Relaxed structures: Ba2TiSnO6

In Ba2TiSnO6, every Ba atom was replaced by Ca or Pb. Each began in the structure of Ba2TiSnO6, and the atoms and the lattice relaxed within its symmetry.

Pb2TiSnO6 (P4/mmm), held on the lattice of Ba2TiSnO6, relaxed in PBE (VASP):
{"group": "P4/mmm", "cell": {"a": 4.119, "c": 8.197}, "sites": [["O", "2e", 0, 0.5, 0.5], ["O", "2f", 0, 0.5, 0], ["O", "2h", 0.5, 0.5, 0.2394], ["Pb", "2g", 0, 0, 0.2382], ["Sn", "1d", 0.5, 0.5, 0.5], ["Ti", "1c", 0.5, 0.5, 0]]}
